Relaxed structures: Ba2ScZrO6

In Ba2ScZrO6, one Zr atom in 4 was replaced by Ti, Mo or Hf. All runs used one cell of 40 atoms, in which the atoms and the lattice relaxed.

Ba2ScZrO6 (Fm-3m), relaxed in HSE06:
{"group": "Fm-3m", "cell": {"a": 8.373}, "sites": [["Ba", "8c", 0.25, 0.25, 0.25], ["O", "24e", 0, 0, 0.2508], ["Sc", "4a", 0, 0, 0], ["Zr", "4b", 0, 0, 0.5]]}

Ti substituting for Zr in Ba2ScZrO6 (Fm-3m), 1 in 4, spin-polarized, relaxed in r2SCAN:
{"group": "Pm-3m", "cell": {"a": 8.34}, "sites": [["Ba", "8g", 0.2514, 0.2514, 0.2514], ["O", "6e", 0, 0, 0.2508], ["O", "6f", 0.2623, 0.5, 0.5], ["O", "12h", 0, 0.2511, 0.5], ["Sc", "1a", 0, 0, 0], ["Sc", "3c", 0, 0.5, 0.5], ["Ti", "1b", 0.5, 0.5, 0.5], ["Zr", "3d", 0, 0, 0.5]]}

Ti substituting for Zr in Ba2ScZrO6 (Fm-3m), 1 in 4, spin-polarized, relaxed in PBEsol:
{"group": "Pm-3m", "cell": {"a": 8.283}, "sites": [["Ba", "8g", 0.2521, 0.2521, 0.2521], ["O", "6e", 0, 0, 0.2504], ["O", "6f", 0.2613, 0.5, 0.5], ["O", "12h", 0, 0.2511, 0.5], ["Sc", "1a", 0, 0, 0], ["Sc", "3c", 0, 0.5, 0.5], ["Ti", "1b", 0.5, 0.5, 0.5], ["Zr", "3d", 0, 0, 0.5]]}

Ti substituting for Zr in Ba2ScZrO6 (Fm-3m), 1 in 4, spin-polarized, relaxed in r2SCAN+rVV10:
{"group": "Pm-3m", "cell": {"a": 8.314}, "sites": [["Ba", "8g", 0.2515, 0.2515, 0.2515], ["O", "6e", 0, 0, 0.2506], ["O", "6f", 0.262, 0.5, 0.5], ["O", "12h", 0, 0.2512, 0.5], ["Sc", "1a", 0, 0, 0], ["Sc", "3c", 0, 0.5, 0.5], ["Ti", "1b", 0.5, 0.5, 0.5], ["Zr", "3d", 0, 0, 0.5]]}

Ti substituting for Zr in Ba2ScZrO6 (Fm-3m), 1 in 4, spin-polarized, relaxed in HSE06:
{"group": "Pm-3m", "cell": {"a": 8.324}, "sites": [["Ba", "8g", 0.2479, 0.2479, 0.2479], ["O", "6e", 0, 0, 0.2511], ["O", "6f", 0.2651, 0.5, 0.5], ["O", "12h", 0, 0.2514, 0.5], ["Sc", "1a", 0, 0, 0], ["Sc", "3c", 0, 0.5, 0.5], ["Ti", "1b", 0.5, 0.5, 0.5], ["Zr", "3d", 0, 0, 0.5]]}

Mo substituting for Zr in Ba2ScZrO6 (Fm-3m), 1 in 4, spin-polarized, relaxed in r2SCAN:
{"group": "Pm-3m", "cell": {"a": 8.334}, "sites": [["Ba", "8g", 0.25, 0.25, 0.25], ["Mo", "1b", 0.5, 0.5, 0.5], ["O", "6e", 0, 0, 0.2507], ["O", "6f", 0.2677, 0.5, 0.5], ["O", "12h", 0, 0.2519, 0.5], ["Sc", "1a", 0, 0, 0], ["Sc", "3c", 0, 0.5, 0.5], ["Zr", "3d", 0, 0, 0.5]]}

Mo substituting for Zr in Ba2ScZrO6 (Fm-3m), 1 in 4, spin-polarized, relaxed in PBEsol (doubtful):
{"group": "Pm-3m", "cell": {"a": 8.28}, "sites": [["Ba", "8g", 0.2497, 0.2497, 0.2497], ["Mo", "1b", 0.5, 0.5, 0.5], ["O", "6e", 0, 0, 0.2503], ["O", "6f", 0.2668, 0.5, 0.5], ["O", "12h", 0, 0.2519, 0.5], ["Sc", "1a", 0, 0, 0], ["Sc", "3c", 0, 0.5, 0.5], ["Zr", "3d", 0, 0, 0.5]]}

Mo substituting for Zr in Ba2ScZrO6 (Fm-3m), 1 in 4, spin-polarized, relaxed in r2SCAN+rVV10:
{"group": "Pm-3m", "cell": {"a": 8.308}, "sites": [["Ba", "8g", 0.2499, 0.2499, 0.2499], ["Mo", "1b", 0.5, 0.5, 0.5], ["O", "6e", 0, 0, 0.2505], ["O", "6f", 0.2673, 0.5, 0.5], ["O", "12h", 0, 0.2519, 0.5], ["Sc", "1a", 0, 0, 0], ["Sc", "3c", 0, 0.5, 0.5], ["Zr", "3d", 0, 0, 0.5]]}

Mo substituting for Zr in Ba2ScZrO6 (Fm-3m), 1 in 4, spin-polarized, relaxed in HSE06:
{"group": "Pm-3m", "cell": {"a": 8.315}, "sites": [["Ba", "8g", 0.2502, 0.2502, 0.2502], ["Mo", "1b", 0.5, 0.5, 0.5], ["O", "6e", 0, 0, 0.2515], ["O", "6f", 0.269, 0.5, 0.5], ["O", "12h", 0, 0.2519, 0.5], ["Sc", "1a", 0, 0, 0], ["Sc", "3c", 0, 0.5, 0.5], ["Zr", "3d", 0, 0, 0.5]]}

Hf substituting for Zr in Ba2ScZrO6 (Fm-3m), 1 in 4, relaxed in r2SCAN:
{"group": "Pm-3m", "cell": {"a": 8.383}, "sites": [["Ba", "8g", 0.2502, 0.2502, 0.2502], ["Hf", "1b", 0.5, 0.5, 0.5], ["O", "6e", 0, 0, 0.2506], ["O", "6f", 0.2518, 0.5, 0.5], ["O", "12h", 0, 0.2496, 0.5], ["Sc", "1a", 0, 0, 0], ["Sc", "3c", 0, 0.5, 0.5], ["Zr", "3d", 0, 0, 0.5]]}

Hf substituting for Zr in Ba2ScZrO6 (Fm-3m), 1 in 4, relaxed in PBEsol:
{"group": "Pm-3m", "cell": {"a": 8.328}, "sites": [["Ba", "8g", 0.2502, 0.2502, 0.2502], ["Hf", "1b", 0.5, 0.5, 0.5], ["O", "6e", 0, 0, 0.2503], ["O", "6f", 0.2513, 0.5, 0.5], ["O", "12h", 0, 0.2499, 0.5], ["Sc", "1a", 0, 0, 0], ["Sc", "3c", 0, 0.5, 0.5], ["Zr", "3d", 0, 0, 0.5]]}

Hf substituting for Zr in Ba2ScZrO6 (Fm-3m), 1 in 4, relaxed in r2SCAN+rVV10:
{"group": "Pm-3m", "cell": {"a": 8.356}, "sites": [["Ba", "8g", 0.2502, 0.2502, 0.2502], ["Hf", "1b", 0.5, 0.5, 0.5], ["O", "6e", 0, 0, 0.2504], ["O", "6f", 0.2517, 0.5, 0.5], ["O", "12h", 0, 0.2498, 0.5], ["Sc", "1a", 0, 0, 0], ["Sc", "3c", 0, 0.5, 0.5], ["Zr", "3d", 0, 0, 0.5]]}

Hf substituting for Zr in Ba2ScZrO6 (Fm-3m), 1 in 4, relaxed in HSE06:
{"group": "Pm-3m", "cell": {"a": 8.369}, "sites": [["Ba", "8g", 0.2502, 0.2502, 0.2502], ["Hf", "1b", 0.5, 0.5, 0.5], ["O", "6e", 0, 0, 0.2508], ["O", "6f", 0.2515, 0.5, 0.5], ["O", "12h", 0, 0.2493, 0.5], ["Sc", "1a", 0, 0, 0], ["Sc", "3c", 0, 0.5, 0.5], ["Zr", "3d", 0, 0, 0.5]]}
